Crystal record: ZnVFeO4 (Cmcm)

The starting structure is that of LiNiVO4 (Cmcm), with Ni replaced by Fe, and Li replaced by Zn.

VASP relaxed the atoms and the lattice in PBE+U, with PBE PAW potentials (O, V_pv, Fe_pv, Zn), a 520 eV cutoff, Gaussian smearing of 0.05 eV, U = 3.25 eV on V d, U = 5.3 eV on Fe d and 5×5×4 k-points along the computed cell's own vectors. r2SCAN was run once at that geometry, with no U, from the same starting spins. The spins are collinear and spin–orbit coupling is left out, so no moment has an orbital part. An atom's moment is the part within a sphere round it, so the atoms' moments needn't add up to the cell's. In a test, such moments on V to Ni lay typically 0.2 to 0.4 μB from measured ordered moments. In a test, a search of spin orders like the one below ended with antiparallel spins for three in four known antiferromagnets, and with parallel ones for seven in eight ferromagnets.

Computing times, on virtual CPUs of a shared server
Method | k-points | Work | Runs | Total CPU time
PBE+U (VASP) | 5×5×4 | 1 cell of 14 atoms, relaxed | 7 | 83 min
r2SCAN (VASP) | 5×5×4 | 1 cell of 14 atoms, fixed geometry | 1 | 37 min
A total includes any relaxation, mostly from another method's geometry, and further runs for band edges, spin states, other properties or references, whose cells and meshes can differ.

The PBE+U formation energy is against the pure elements, each relaxed by the same method but with no U on V or Fe. It includes the fitted corrections of Wang et al. (2021) that the Materials Project uses: −0.687 eV for each O, −1.700 eV for each V and −2.256 eV for each Fe. In a test on known compounds, such values lay typically 0.05 eV per atom from measured enthalpies, and over 0.18 in one case of ten. It doesn't show whether the crystal is stable against other compounds.

The crystal is orthorhombic, Cmcm (No. 63), with a = 5.820 Å, b = 9.089 Å, c = 6.351 Å. These and the sites are of the conventional cell, and the computed one has 14 atoms.

Element | Site | Position | Spin moment in PBE+U (μB) | Spin moment in r2SCAN (μB)
O | 8f | 0, 0.2385, 0.0110 | −0.03 | −0.01
O | 8g | 0.2386, 0.4845, 1/4 | 0.02 | 0.07
V | 4c | 0, 0.3407, 1/4 | 1.08 | 1.03
Fe | 4a | 0, 0, 0 | 3.75 | 3.65
Zn | 4c | 0, 0.6491, 1/4 | 0.02 | 0.02

Net spin moment of the 14-atom cell: PBE+U gives 10.00 μB, r2SCAN gives 10.00 μB
Formation energy: PBE+U gives −1.936 eV/atom
Volume: PBE+U gives 12.00 Å³ per atom

In PBE+U the state given has parallel spins, and a gap at the computed k-points. Its spins started with sizes of 3 μB on V and 5 μB on Fe. The crystal was first relaxed from a start with parallel spins, and two other patterns of signs were then tried at that geometry. The first state is the one given. The nearest other had antiparallel spins that don't cancel, with a net moment of 6.00 μB for this cell, and lay 442 meV per atom of Fe or V above it. An order that wasn't tried may lie lower. The relaxation kept the symmetry of the atoms and their starting spins. Any distortions of under 0.02 Å were then averaged out.